Crystal record: LiAuSb2 (C2/m)

LiAuSb2 was derived from LiAuP2 (C2/m) by replacing P by Sb.

How was it computed?
Structure relaxed by r2SCAN in the program VASP. Relaxed separately: PBEsol (Quantum ESPRESSO).

Computing times, on virtual CPUs of a shared Intel Xeon server
Method | k-points | One run
r2SCAN (VASP) | 12×12×7 | not given
r2SCAN (GPAW) | 12×12×7 | 5.7 min on 8 CPUs
PBEsol (Quantum ESPRESSO) | 12×12×7 | not given
r2SCAN+rVV10 (VASP) | 12×12×7 | not given
TASK (VASP) | 12×12×7 | not given
HSE06 (VASP) | 7×7×4 | not given
One run is the wall time to compute the 4-atom cell from scratch, at fixed geometry with those k-points, plus any analysis of its bands, orbitals and charges, which differs between methods.

An atom moved by 0.9 Å as the cell relaxed, so its bonds may not be those that it was built with. The cell's proportions changed by 81% as it relaxed. To within 0.02 Å, the relaxed crystal has the higher symmetry P-3m1. In a test of crystals so near a higher symmetry, about one in twenty had stopped over 1 meV per atom short of its minimum. The Fermi velocity is from interpolated bands, which at times puts it 10 to 20% too low. The density of states is a broadened average over interpolated bands, and can be 20% or more from the value at the Fermi level itself.

Where are the atoms?
data_LiAuSb2
_symmetry_space_group_name_H-M 'C2/m'
_symmetry_Int_Tables_number 12
_cell_length_a 7.476
_cell_length_b 4.319
_cell_length_c 5.509
_cell_angle_alpha 90
_cell_angle_beta 90.08
_cell_angle_gamma 90
loop_
_atom_site_label
_atom_site_fract_x
_atom_site_fract_y
_atom_site_fract_z
Li1 0 0 0
Sb1 0.3339 0 0.2599
Au1 0 0 0.5

What is known of its stability?
At 0 K, PBEsol finds no imaginary vibration at the zone centre.

What does the calculation predict?
Property | Method and value
Formation energy (eV/atom) | r2SCAN gives −0.254, PBEsol gives −0.248
Volume per atom (Å³) | r2SCAN gives 22.23, PBEsol gives 21.54
Bulk modulus (GPa) | PBEsol gives 47
Density of states at E_F (states/eV per atom) | r2SCAN gives 0.38, PBEsol gives 0.40
Shear modulus (GPa) | PBEsol gives 22
Debye temperature from elasticity (K) | PBEsol gives 192
Highest phonon at Γ (cm⁻¹) | PBEsol gives 382
Mean Fermi velocity (10⁵ m/s) | r2SCAN gives 7.3, PBEsol gives 7.1

It has no band gap in r2SCAN, and the states at the Fermi level are mainly Sb p and Au d. The machine-learned potential SevenNet-0 has no result, as it relaxes the crystal to another structure.